Relaxed structures: IrRhCo8

Biaxial strain was applied to IrRhCo8 in the (0001) plane. Positive strain is tensile. The atoms and the rest of the lattice relaxed, so that the only stress is the imposed one.

IrRhCo8 (P3m1), spin-polarized, relaxed in PBE (VASP):
{"group": "P3m1", "cell": {"a": 2.587, "c": 20.359}, "sites": [["Co", "1a", 0, 0, 0.3561], ["Co", "1a", 0, 0, 0.5498], ["Co", "1a", 0, 0, 0.7435], ["Co", "1c", "2/3", "1/3", 0.0506], ["Co", "1c", "2/3", "1/3", 0.2602], ["Co", "1c", "2/3", "1/3", 0.4533], ["Co", "1c", "2/3", "1/3", 0.6465], ["Co", "1c", "2/3", "1/3", 0.8395], ["Ir", "1a", 0, 0, 0.9454], ["Rh", "1a", 0, 0, 0.155]]}

IrRhCo8 (P3m1), -1.5% biaxial strain in the (0001) plane, spin-polarized, relaxed in PBE (VASP):
{"group": "P3m1", "cell": {"a": 2.548, "c": 20.54}, "sites": [["Co", "1a", 0, 0, 0.3561], ["Co", "1a", 0, 0, 0.5498], ["Co", "1a", 0, 0, 0.7435], ["Co", "1c", "2/3", "1/3", 0.0507], ["Co", "1c", "2/3", "1/3", 0.2602], ["Co", "1c", "2/3", "1/3", 0.4533], ["Co", "1c", "2/3", "1/3", 0.6465], ["Co", "1c", "2/3", "1/3", 0.8395], ["Ir", "1a", 0, 0, 0.9455], ["Rh", "1a", 0, 0, 0.1549]]}

IrRhCo8 (P3m1), -0.75% biaxial strain in the (0001) plane, spin-polarized, relaxed in PBE (VASP):
{"group": "P3m1", "cell": {"a": 2.568, "c": 20.448}, "sites": [["Co", "1a", 0, 0, 0.3561], ["Co", "1a", 0, 0, 0.5498], ["Co", "1a", 0, 0, 0.7435], ["Co", "1c", "2/3", "1/3", 0.0506], ["Co", "1c", "2/3", "1/3", 0.2602], ["Co", "1c", "2/3", "1/3", 0.4533], ["Co", "1c", "2/3", "1/3", 0.6465], ["Co", "1c", "2/3", "1/3", 0.8395], ["Ir", "1a", 0, 0, 0.9454], ["Rh", "1a", 0, 0, 0.155]]}

IrRhCo8 (P3m1), +0.75% biaxial strain in the (0001) plane, spin-polarized, relaxed in PBE (VASP):
{"group": "P3m1", "cell": {"a": 2.606, "c": 20.27}, "sites": [["Co", "1a", 0, 0, 0.3561], ["Co", "1a", 0, 0, 0.5498], ["Co", "1a", 0, 0, 0.7435], ["Co", "1c", "2/3", "1/3", 0.0506], ["Co", "1c", "2/3", "1/3", 0.2602], ["Co", "1c", "2/3", "1/3", 0.4534], ["Co", "1c", "2/3", "1/3", 0.6465], ["Co", "1c", "2/3", "1/3", 0.8395], ["Ir", "1a", 0, 0, 0.9454], ["Rh", "1a", 0, 0, 0.155]]}

IrRhCo8 (P3m1), +1.5% biaxial strain in the (0001) plane, spin-polarized, relaxed in PBE (VASP):
{"group": "P3m1", "cell": {"a": 2.626, "c": 20.179}, "sites": [["Co", "1a", 0, 0, 0.3561], ["Co", "1a", 0, 0, 0.5498], ["Co", "1a", 0, 0, 0.7435], ["Co", "1c", "2/3", "1/3", 0.0506], ["Co", "1c", "2/3", "1/3", 0.2603], ["Co", "1c", "2/3", "1/3", 0.4534], ["Co", "1c", "2/3", "1/3", 0.6465], ["Co", "1c", "2/3", "1/3", 0.8395], ["Ir", "1a", 0, 0, 0.9453], ["Rh", "1a", 0, 0, 0.1551]]}

IrRhCo8 (P3m1), +1.5% biaxial strain in the (0001) plane, other dimensions held, spin-polarized, relaxed in PBE (VASP):
{"group": "P3m1", "cell": {"a": 2.626, "c": 20.36}, "sites": [["Co", "1a", 0, 0, 0.356], ["Co", "1a", 0, 0, 0.5498], ["Co", "1a", 0, 0, 0.7436], ["Co", "1c", "2/3", "1/3", 0.0505], ["Co", "1c", "2/3", "1/3", 0.2601], ["Co", "1c", "2/3", "1/3", 0.4533], ["Co", "1c", "2/3", "1/3", 0.6465], ["Co", "1c", "2/3", "1/3", 0.8397], ["Ir", "1a", 0, 0, 0.9454], ["Rh", "1a", 0, 0, 0.155]]}
